Relaxed structures: Cd3ZnO4

Shear strain was applied to Cd3ZnO4 between [001] and [010]. The strain is the decrease of the right angle between them, in hundredths of a radian. Indices refer to the conventional cell of the ordered crystal (Pm). Only the atoms relaxed in the strained cells.

Cd3ZnO4 (Pm), relaxed in SOGGA11 (VASP):
{"group": "Pm", "cell": {"a": 5.655, "b": 3.605, "c": 6.333, "beta": 90.5}, "sites": [["Cd", "1a", 0.4884, 0, 0.3232], ["Cd", "1a", 0.996, 0, 0.6609], ["Cd", "1b", 0.4892, 0.5, 0.8443], ["O", "1a", 0.0867, 0, 0.3109], ["O", "1a", 0.5952, 0, 0.6622], ["O", "1b", 0.0894, 0.5, 0.8607], ["O", "1b", 0.6408, 0.5, 0.1698], ["Zn", "1b", 0.996, 0.5, 0.1679]]}

Cd3ZnO4 (Pm), relaxed in optB88-vdW (SIESTA):
{"group": "Pm", "cell": {"a": 5.68, "b": 3.539, "c": 6.223, "beta": 90.35}, "sites": [["Cd", "1a", 0.485, 0, 0.3257], ["Cd", "1a", 0.9924, 0, 0.6624], ["Cd", "1b", 0.4899, 0.5, 0.8433], ["O", "1a", 0.0899, 0, 0.311], ["O", "1a", 0.6002, 0, 0.6624], ["O", "1b", 0.0972, 0.5, 0.8595], ["O", "1b", 0.6386, 0.5, 0.1699], ["Zn", "1b", 0.9885, 0.5, 0.1659]]}

Cd3ZnO4 (Pm), +1.8% shear strain between [001] and [010], relaxed in r2SCAN (our DFT code):
8
Lattice="-0.0385 -0.0003 -5.6041 -0.0314 -3.4914 0 -6.1482 -0.0553 -0.0011" pbc="T T T"
Cd -2.15 -3.491 -5.562
Zn -5.181 -1.794 -5.547
O -5.144 -1.788 -3.59
O -2.131 -3.491 -3.36
Cd -0.993 -1.758 -2.742
Cd -4.168 -0.055 -2.72
O -0.878 -1.756 -0.537
O -4.242 -0.056 -0.501

Cd3ZnO4 (Pm), +1.8% shear strain between [001] and [010], relaxed in PBEsol (our DFT code):
8
Lattice="-0.0374 -0.0003 -5.6058 -0.0313 -3.4744 0 -6.1176 -0.055 -0.0001" pbc="T T T"
Cd -2.138 -3.477 -5.56
Zn -5.152 -1.784 -5.546
O -5.118 -1.776 -3.59
O -2.121 -3.476 -3.369
Cd -0.99 -1.751 -2.737
Cd -4.146 -0.051 -2.713
O -0.875 -1.75 -0.543
O -4.219 -0.054 -0.505

Cd3ZnO4 (Pm), +1.8% shear strain between [001] and [010], relaxed in optB88-vdW (SIESTA):
8
Lattice="-0.0378 -0.0003 -5.6796 -0.0318 -3.5395 0 -6.2219 -0.0561 0.0003" pbc="T T T"
Cd -2.172 -3.545 -5.636
Zn -5.241 -1.816 -5.615
O -5.205 -1.809 -3.628
O -2.155 -3.541 -3.408
Cd -1.01 -1.783 -2.781
Cd -4.215 -0.051 -2.756
O -0.893 -1.784 -0.551
O -4.29 -0.054 -0.511

Cd3ZnO4 (Pm), +3.6% shear strain between [001] and [010], relaxed in r2SCAN (our DFT code):
8
Lattice="-0.0385 -0.0007 -5.6041 -0.0629 -3.4914 0 -6.1482 -0.1106 -0.0011" pbc="T T T"
Cd -2.182 -3.491 -5.562
Zn -5.197 -1.842 -5.547
O -5.16 -1.83 -3.589
O -2.163 -3.491 -3.36
Cd -1.009 -1.769 -2.742
Cd -4.167 -0.11 -2.721
O -0.894 -1.767 -0.537
O -4.241 -0.111 -0.502

Cd3ZnO4 (Pm), +3.6% shear strain between [001] and [010], relaxed in PBEsol (our DFT code):
8
Lattice="-0.0374 -0.0007 -5.6058 -0.0625 -3.4744 0 -6.1176 -0.1101 -0.0001" pbc="T T T"
Cd -2.169 -3.478 -5.559
Zn -5.168 -1.833 -5.546
O -5.134 -1.818 -3.59
O -2.153 -3.474 -3.368
Cd -1.006 -1.761 -2.737
Cd -4.146 -0.105 -2.713
O -0.891 -1.761 -0.543
O -4.218 -0.11 -0.505

Cd3ZnO4 (Pm), +3.6% shear strain between [001] and [010], relaxed in optB88-vdW (SIESTA):
8
Lattice="-0.0378 -0.0007 -5.6796 -0.0636 -3.5395 0 -6.2219 -0.1122 0.0003" pbc="T T T"
Cd -2.202 -3.543 -5.636
Zn -5.257 -1.87 -5.615
O -5.222 -1.853 -3.627
O -2.188 -3.538 -3.408
Cd -1.027 -1.792 -2.782
Cd -4.215 -0.108 -2.756
O -0.908 -1.793 -0.551
O -4.288 -0.112 -0.511

Cd3ZnO4 (Pm), +5.4% shear strain between [001] and [010], relaxed in r2SCAN (our DFT code):
8
Lattice="-0.0385 -0.001 -5.6041 -0.0943 -3.4914 0 -6.1482 -0.166 -0.0011" pbc="T T T"
Cd -2.214 -3.491 -5.561
Zn -5.212 -1.891 -5.547
O -5.177 -1.873 -3.589
O -2.196 -3.49 -3.359
Cd -1.025 -1.781 -2.742
Cd -4.166 -0.165 -2.722
O -0.91 -1.777 -0.536
O -4.239 -0.167 -0.502

Cd3ZnO4 (Pm), +5.4% shear strain between [001] and [010], relaxed in PBEsol (our DFT code):
8
Lattice="-0.0374 -0.001 -5.6058 -0.0938 -3.4744 0 -6.1176 -0.1651 -0.0001" pbc="T T T"
Cd -2.201 -3.48 -5.559
Zn -5.183 -1.88 -5.546
O -5.151 -1.858 -3.59
O -2.186 -3.475 -3.367
Cd -1.021 -1.774 -2.737
Cd -4.145 -0.157 -2.714
O -0.907 -1.773 -0.543
O -4.216 -0.164 -0.505

Cd3ZnO4 (Pm), +5.4% shear strain between [001] and [010], relaxed in SOGGA11 (VASP):
8
Lattice="-0.0447 -0.001 -5.6618 -0.097 -3.6018 -0.0001 -6.3275 -0.1712 -0.0067" pbc="T T T"
Cd -2.298 -3.59 -5.645
Zn -5.355 -1.983 -5.641
O -5.332 -1.944 -3.633
O -2.259 -3.572 -3.378
Cd -1.058 -1.804 -2.761
Cd -4.292 -0.18 -2.774
O -0.935 -1.825 -0.503
O -4.366 -0.198 -0.5

Cd3ZnO4 (Pm), +5.4% shear strain between [001] and [010], relaxed in optB88-vdW (SIESTA):
8
Lattice="-0.0378 -0.001 -5.6796 -0.0954 -3.5395 0 -6.2219 -0.1682 0.0003" pbc="T T T"
Cd -2.234 -3.544 -5.636
Zn -5.274 -1.92 -5.615
O -5.238 -1.895 -3.627
O -2.221 -3.538 -3.407
Cd -1.042 -1.804 -2.782
Cd -4.213 -0.163 -2.757
O -0.925 -1.805 -0.551
O -4.287 -0.168 -0.511
